Crystal record: VNiB2 (Pnma)

The starting structure is that of NbNiB2 (Pnma), with Nb replaced by V.

VASP relaxed the atoms and the lattice in PBE, with PBE PAW potentials (B, V_pv, Ni_pv), a 520 eV cutoff, Gaussian smearing of 0.1 eV and 5×9×4 k-points along the computed cell's own vectors. The spins are collinear and spin–orbit coupling is left out, so no moment has an orbital part. An atom's moment is the part within a sphere round it, so the atoms' moments needn't add up to the cell's.

Computing times, on virtual CPUs of a shared server
Method | k-points | Work | Runs | Total CPU time
PBE (VASP) | 5×9×4 | 1 cell of 16 atoms, relaxed | 4 | 1.7 h
A total includes any relaxation, mostly from another method's geometry, and further runs for band edges, spin states, other properties or references, whose cells and meshes can differ.

The PBE formation energy is against the pure elements, each relaxed by the same method, and has no fitted corrections. In a test on known compounds, such values lay typically 0.05 eV per atom from measured enthalpies, and over 0.18 in one case of ten. It doesn't show whether the crystal is stable against other compounds.

The crystal is orthorhombic (Pnma). Its 16-atom cell in POSCAR format:
VNiB2
1.0
5.8508 0 0
0 3.02 0
0 0 7.8846
B V Ni
8 4 4
Direct
0.2477 0.25 0.5732
0.7477 0.25 0.9268
0.7523 0.75 0.4268
0.2523 0.75 0.0732
0.1625 0.25 0.1641
0.6625 0.25 0.3359
0.8375 0.75 0.8359
0.3375 0.75 0.6641
0.1271 0.25 0.8715
0.6271 0.25 0.6285
0.8729 0.75 0.1285
0.3729 0.75 0.3715
0.9983 0.25 0.3814
0.4983 0.25 0.1186
0.0017 0.75 0.6186
0.5017 0.75 0.8814

Spin moments in μB, in the same order of atoms:
PBE: 0.00 0.00 0.00 0.00 0.00 0.00 0.00 0.00 0.00 0.00 0.00 0.00 0.00 0.00 0.00 0.00

Net spin moment of the 16-atom cell: PBE gives 0.00 μB
Formation energy: PBE gives −0.524 eV/atom
Volume: PBE gives 8.71 Å³ per atom

In PBE the state given has no atom with a moment of 0.1 μB or more, and no gap or one of under 0.1 eV. Its spins started with sizes of 2.5 μB on V and 1.5 μB on Ni. The crystal was first relaxed from a start with parallel spins, and two other patterns of signs were then tried at that geometry. Both ended with much the same moments as the first. An order that wasn't tried may lie lower. The relaxation kept the symmetry of the atoms and their starting spins. Any distortions of under 0.02 Å were then averaged out.